Relaxed structures: HfCu4Al

One point defect at a time was put into HfCu4Al: Hf-on-Cu antisite; Cu-on-Hf antisite. The perfect cell has 48 atoms. Its lattice was held, and the atoms relaxed.

A neutral Hf-on-Cu antisite in HfCu4Al (F-43m), 48-atom cell, relaxed in r2SCAN:
{"group": "R3m", "cell": {"a": 9.732, "c": 23.839}, "sites": [["Al", "3a", 0, 0, 0.3759], ["Al", "3a", 0, 0, 0.8753], ["Al", "9b", 0.1679, 0.3358, 0.2089], ["Al", "9b", 0.1694, 0.3388, 0.705], ["Cu", "3a", 0, 0, 0.1869], ["Cu", "9b", 0.0016, 0.5008, 0.6874], ["Cu", "9b", 0.0059, 0.503, 0.1881], ["Cu", "9b", 0.0836, 0.1672, 0.104], ["Cu", "9b", 0.0842, 0.1685, 0.6025], ["Cu", "9b", 0.1671, 0.0835, 0.2695], ["Cu", "9b", 0.1693, 0.0847, 0.777], ["Cu", "18c", 0.0005, 0.2492, 0.9367], ["Cu", "18c", 0.0844, 0.4168, 0.1041], ["Hf", "3a", 0, 0, 0.5003], ["Hf", "3a", 0, 0, 0.6903], ["Hf", "3a", 0, 0, 0.9998], ["Hf", "9b", 0.0118, 0.5059, 0.0006], ["Hf", "9b", 0.1673, 0.3346, 0.8324]]}

A neutral Hf-on-Cu antisite in HfCu4Al (F-43m), 48-atom cell, relaxed in PBEsol:
{"group": "R3m", "cell": {"a": 9.696, "c": 23.749}, "sites": [["Al", "3a", 0, 0, 0.3754], ["Al", "3a", 0, 0, 0.8755], ["Al", "9b", 0.1678, 0.3356, 0.2089], ["Al", "9b", 0.1694, 0.3388, 0.7053], ["Cu", "3a", 0, 0, 0.1871], ["Cu", "9b", 0.0017, 0.5009, 0.6874], ["Cu", "9b", 0.0055, 0.5028, 0.188], ["Cu", "9b", 0.0835, 0.1671, 0.1042], ["Cu", "9b", 0.0841, 0.1683, 0.6021], ["Cu", "9b", 0.167, 0.0835, 0.2697], ["Cu", "9b", 0.1689, 0.0845, 0.7769], ["Cu", "18c", 0.0005, 0.2493, 0.9368], ["Cu", "18c", 0.0842, 0.4167, 0.1041], ["Hf", "3a", 0, 0, 0.5], ["Hf", "3a", 0, 0, 0.6898], ["Hf", "3a", 0, 0, 0.9998], ["Hf", "9b", 0.0108, 0.5054, 0.0007], ["Hf", "9b", 0.1672, 0.3343, 0.8326]]}

A neutral Cu-on-Hf antisite in HfCu4Al (F-43m), 48-atom cell, relaxed in r2SCAN:
{"group": "F-43m", "cell": {"a": 13.763}, "sites": [["Al", "16e", 0.1149, 0.1149, 0.8851], ["Al", "16e", 0.1256, 0.1256, 0.3744], ["Cu", "4a", 0, 0, 0], ["Cu", "16e", 0.1875, 0.1875, 0.1875], ["Cu", "16e", 0.188, 0.188, 0.688], ["Cu", "48h", 0.0622, 0.0622, 0.1869], ["Cu", "48h", 0.0627, 0.0627, 0.6882], ["Hf", "4b", 0, 0, 0.5], ["Hf", "24g", 0.0026, 0.25, 0.75]]}

A neutral Cu-on-Hf antisite in HfCu4Al (F-43m), 48-atom cell, relaxed in PBEsol:
{"group": "F-43m", "cell": {"a": 13.712}, "sites": [["Al", "16e", 0.1145, 0.1145, 0.8855], ["Al", "16e", 0.1256, 0.1256, 0.3744], ["Cu", "4a", 0, 0, 0], ["Cu", "16e", 0.1875, 0.1875, 0.1875], ["Cu", "16e", 0.188, 0.188, 0.688], ["Cu", "48h", 0.0623, 0.0623, 0.187], ["Cu", "48h", 0.0627, 0.0627, 0.6881], ["Hf", "4b", 0, 0, 0.5], ["Hf", "24g", 0.0026, 0.25, 0.75]]}
